NaSn2 (I4/mmm)

This crystal was derived from NaIn2 (Fmmm; itself made from In by substitution) by replacing In by Sn.

Structure relaxed by PBEsol in the program VASP. Relaxed separately: r2SCAN (VASP).

Computing times, on virtual CPUs of a shared server
Method | k-points | One run
PBEsol (VASP) | 10×10×10 | 40 s on 1 CPU
r2SCAN (VASP) | 10×10×10 | 3 min on 1 CPU
One run is the wall time to compute the 3-atom cell from scratch, at fixed geometry with those k-points, plus any analysis of its bands, orbitals and charges, which differs between methods.

The cell's proportions changed by 61% as it relaxed. A machine-learned potential finds that this structure, once disturbed, distorts and gains at least 7 meV per atom. The density of states is a broadened average over interpolated bands, and can be 20% or more from the value at the Fermi level itself. The Fermi velocity is from interpolated bands, which at times puts it 10 to 20% too low.

data_NaSn2
_symmetry_space_group_name_H-M 'I4/mmm'
_symmetry_Int_Tables_number 139
_cell_length_a 3.919
_cell_length_b 3.919
_cell_length_c 10.525
_cell_angle_alpha 90
_cell_angle_beta 90
_cell_angle_gamma 90
loop_
_atom_site_label
_atom_site_fract_x
_atom_site_fract_y
_atom_site_fract_z
Na1 0 0 0
Sn1 0 0 0.3156

Property | Method and value
Formation energy (eV/atom) | PBEsol gives −0.134, r2SCAN gives −0.080
Volume per atom (Å³) | PBEsol gives 26.94, r2SCAN gives 27.69
Density of states at E_F (states/eV per atom) | PBEsol gives 0.47, r2SCAN gives 0.43
Highest phonon at Γ (cm⁻¹) | PBEsol gives 178
Mean Fermi velocity (10⁵ m/s) | PBEsol gives 8.5, r2SCAN gives 8.8

It has no band gap in PBEsol, and the states at the Fermi level are mainly Sn p. The machine-learned potential MACE-MPA-0 has no result, as it relaxes the crystal to another structure.

A sample of this composition has been made, with a cell that fits C2/m (Dubois et al., 2005).

At 0 K, PBEsol finds it unstable against strain, though PBEsol in the program GPAW finds no imaginary vibration at the zone centre.